Relaxed structures: YScIn2N4

Biaxial strain was applied to YScIn2N4 in the (100) plane. Positive strain is tensile. Indices refer to the conventional cell of the ordered crystal (Cm). The atoms and the rest of the lattice relaxed, so that the only stress is the imposed one.

YScIn2N4 (Cm), -2% biaxial strain in the (100) plane, relaxed in r2SCAN (VASP):
{"group": "Cm", "cell": {"a": 11.103, "b": 3.261, "c": 5.596, "beta": 99.06}, "sites": [["In", "2a", 0.001, 0.5, 0.4966], ["In", "2a", 0.2485, 0, 0.7506], ["N", "2a", 0.1286, 0.5, 0.8792], ["N", "2a", 0.1301, 0, 0.3743], ["N", "2a", 0.3683, 0, 0.1317], ["N", "2a", 0.3734, 0.5, 0.6137], ["Sc", "2a", 0.2514, 0.5, 0.2571], ["Y", "2a", 0.4988, 0.5, 0.9969]]}

YScIn2N4 (Cm), -2% biaxial strain in the (100) plane, relaxed in PBE (VASP):
{"group": "Cm", "cell": {"a": 11.166, "b": 3.281, "c": 5.628, "beta": 98.97}, "sites": [["In", "2a", 0.0012, 0.5, 0.4963], ["In", "2a", 0.2481, 0, 0.751], ["N", "2a", 0.1281, 0.5, 0.8813], ["N", "2a", 0.1308, 0, 0.3722], ["N", "2a", 0.3684, 0, 0.1316], ["N", "2a", 0.3734, 0.5, 0.6134], ["Sc", "2a", 0.2516, 0.5, 0.2575], ["Y", "2a", 0.4985, 0.5, 0.9967]]}

YScIn2N4 (Cm), -2% biaxial strain in the (100) plane, relaxed in LDA (CP2K):
{"group": "Cm", "cell": {"a": 10.979, "b": 3.225, "c": 5.513, "beta": 98.82}, "sites": [["In", "2a", 0.0012, 0.5, 0.4952], ["In", "2a", 0.2488, 0, 0.752], ["N", "2a", 0.1283, 0.5, 0.8824], ["N", "2a", 0.1312, 0, 0.3718], ["N", "2a", 0.3681, 0, 0.1322], ["N", "2a", 0.3734, 0.5, 0.613], ["Sc", "2a", 0.2508, 0.5, 0.2574], ["Y", "2a", 0.4983, 0.5, 0.9961]]}

YScIn2N4 (Cm), -1% biaxial strain in the (100) plane, relaxed in r2SCAN (VASP):
{"group": "Cm", "cell": {"a": 11.05, "b": 3.294, "c": 5.653, "beta": 99.2}, "sites": [["In", "2a", 0.0009, 0.5, 0.4962], ["In", "2a", 0.2481, 0, 0.7505], ["N", "2a", 0.1285, 0.5, 0.8789], ["N", "2a", 0.1301, 0, 0.3742], ["N", "2a", 0.3685, 0, 0.1317], ["N", "2a", 0.3733, 0.5, 0.6136], ["Sc", "2a", 0.2518, 0.5, 0.2583], ["Y", "2a", 0.4988, 0.5, 0.9965]]}

YScIn2N4 (Cm), -1% biaxial strain in the (100) plane, relaxed in PBE (VASP):
{"group": "Cm", "cell": {"a": 11.113, "b": 3.315, "c": 5.685, "beta": 99.1}, "sites": [["In", "2a", 0.0011, 0.5, 0.4958], ["In", "2a", 0.2477, 0, 0.7509], ["N", "2a", 0.1279, 0.5, 0.8811], ["N", "2a", 0.1309, 0, 0.3721], ["N", "2a", 0.3686, 0, 0.1316], ["N", "2a", 0.3733, 0.5, 0.6133], ["Sc", "2a", 0.252, 0.5, 0.2588], ["Y", "2a", 0.4985, 0.5, 0.9963]]}

YScIn2N4 (Cm), -1% biaxial strain in the (100) plane, relaxed in LDA (CP2K):
{"group": "Cm", "cell": {"a": 10.919, "b": 3.257, "c": 5.57, "beta": 98.96}, "sites": [["In", "2a", 0.0011, 0.5, 0.4947], ["In", "2a", 0.2484, 0, 0.752], ["N", "2a", 0.1282, 0.5, 0.8822], ["N", "2a", 0.1313, 0, 0.3718], ["N", "2a", 0.3683, 0, 0.1321], ["N", "2a", 0.3733, 0.5, 0.6129], ["Sc", "2a", 0.2511, 0.5, 0.2587], ["Y", "2a", 0.4983, 0.5, 0.9956]]}

YScIn2N4 (Cm), +1% biaxial strain in the (100) plane, relaxed in r2SCAN (VASP):
{"group": "Cm", "cell": {"a": 10.945, "b": 3.361, "c": 5.767, "beta": 99.48}, "sites": [["In", "2a", 0.2528, 0.5, 0.2497], ["In", "2a", 0.4991, 0, 0.5044], ["N", "2a", 0.1268, 0, 0.3867], ["N", "2a", 0.1311, 0.5, 0.8682], ["N", "2a", 0.3697, 0.5, 0.6259], ["N", "2a", 0.3719, 0, 0.1221], ["Sc", "2a", 0.2473, 0, 0.7389], ["Y", "2a", 0.0013, 0, 0.0041]]}

YScIn2N4 (Cm), +1% biaxial strain in the (100) plane, relaxed in PBE (VASP):
{"group": "Cm", "cell": {"a": 11.008, "b": 3.381, "c": 5.8, "beta": 99.38}, "sites": [["In", "2a", 0.2532, 0.5, 0.2491], ["In", "2a", 0.4989, 0, 0.505], ["N", "2a", 0.1268, 0, 0.3871], ["N", "2a", 0.131, 0.5, 0.8683], ["N", "2a", 0.3689, 0.5, 0.6282], ["N", "2a", 0.3725, 0, 0.1199], ["Sc", "2a", 0.2471, 0, 0.7381], ["Y", "2a", 0.0016, 0, 0.0043]]}

YScIn2N4 (Cm), +1% biaxial strain in the (100) plane, relaxed in LDA (CP2K):
{"group": "Cm", "cell": {"a": 10.801, "b": 3.323, "c": 5.682, "beta": 99.25}, "sites": [["In", "2a", 0.2525, 0.5, 0.2479], ["In", "2a", 0.4991, 0, 0.5062], ["N", "2a", 0.1268, 0, 0.3874], ["N", "2a", 0.1313, 0.5, 0.8681], ["N", "2a", 0.3686, 0.5, 0.6284], ["N", "2a", 0.372, 0, 0.1184], ["Sc", "2a", 0.2481, 0, 0.7384], ["Y", "2a", 0.0017, 0, 0.0051]]}

YScIn2N4 (Cm), +2% biaxial strain in the (100) plane, relaxed in r2SCAN (VASP):
{"group": "Cm", "cell": {"a": 10.893, "b": 3.394, "c": 5.825, "beta": 99.63}, "sites": [["In", "2a", 0.2533, 0.5, 0.2499], ["In", "2a", 0.4991, 0, 0.5047], ["N", "2a", 0.1269, 0, 0.387], ["N", "2a", 0.1309, 0.5, 0.868], ["N", "2a", 0.3696, 0.5, 0.626], ["N", "2a", 0.3722, 0, 0.1229], ["Sc", "2a", 0.2468, 0, 0.7372], ["Y", "2a", 0.0013, 0, 0.0043]]}

YScIn2N4 (Cm), +2% biaxial strain in the (100) plane, relaxed in PBE (VASP):
{"group": "Cm", "cell": {"a": 10.957, "b": 3.415, "c": 5.857, "beta": 99.53}, "sites": [["In", "2a", 0.2537, 0.5, 0.2492], ["In", "2a", 0.499, 0, 0.5053], ["N", "2a", 0.1269, 0, 0.3873], ["N", "2a", 0.1307, 0.5, 0.8683], ["N", "2a", 0.3687, 0.5, 0.6284], ["N", "2a", 0.3728, 0, 0.1208], ["Sc", "2a", 0.2466, 0, 0.7362], ["Y", "2a", 0.0016, 0, 0.0046]]}

YScIn2N4 (Cm), +2% biaxial strain in the (100) plane, relaxed in LDA (CP2K):
{"group": "Cm", "cell": {"a": 10.742, "b": 3.356, "c": 5.738, "beta": 99.41}, "sites": [["In", "2a", 0.2529, 0.5, 0.2478], ["In", "2a", 0.4991, 0, 0.5066], ["N", "2a", 0.1269, 0, 0.3877], ["N", "2a", 0.1311, 0.5, 0.8682], ["N", "2a", 0.3684, 0.5, 0.6285], ["N", "2a", 0.3723, 0, 0.1192], ["Sc", "2a", 0.2476, 0, 0.7366], ["Y", "2a", 0.0017, 0, 0.0055]]}

YScIn2N4 (Cm), +2% biaxial strain in the (100) plane, other dimensions held, relaxed in r2SCAN (VASP):
{"group": "Cm", "cell": {"a": 11.003, "b": 3.394, "c": 5.825, "beta": 99.52}, "sites": [["In", "2a", 0.2534, 0.5, 0.2498], ["In", "2a", 0.4991, 0, 0.5046], ["N", "2a", 0.1269, 0, 0.387], ["N", "2a", 0.1308, 0.5, 0.8681], ["N", "2a", 0.3695, 0.5, 0.6261], ["N", "2a", 0.3723, 0, 0.123], ["Sc", "2a", 0.2466, 0, 0.7372], ["Y", "2a", 0.0012, 0, 0.0042]]}

YScIn2N4 (Cm), +2% biaxial strain in the (100) plane, other dimensions held, relaxed in PBE (VASP):
{"group": "Cm", "cell": {"a": 11.066, "b": 3.415, "c": 5.857, "beta": 99.42}, "sites": [["In", "2a", 0.2539, 0.5, 0.2491], ["In", "2a", 0.499, 0, 0.5051], ["N", "2a", 0.1269, 0, 0.3874], ["N", "2a", 0.1307, 0.5, 0.8684], ["N", "2a", 0.3686, 0.5, 0.6286], ["N", "2a", 0.373, 0, 0.121], ["Sc", "2a", 0.2464, 0, 0.736], ["Y", "2a", 0.0015, 0, 0.0044]]}

YScIn2N4 (Cm), +2% biaxial strain in the (100) plane, other dimensions held, relaxed in LDA (CP2K):
{"group": "Cm", "cell": {"a": 10.865, "b": 3.356, "c": 5.739, "beta": 99.28}, "sites": [["In", "2a", 0.2531, 0.5, 0.2478], ["In", "2a", 0.4992, 0, 0.5066], ["N", "2a", 0.1269, 0, 0.3876], ["N", "2a", 0.131, 0.5, 0.8683], ["N", "2a", 0.3684, 0.5, 0.6286], ["N", "2a", 0.3724, 0, 0.1192], ["Sc", "2a", 0.2474, 0, 0.7366], ["Y", "2a", 0.0016, 0, 0.0053]]}
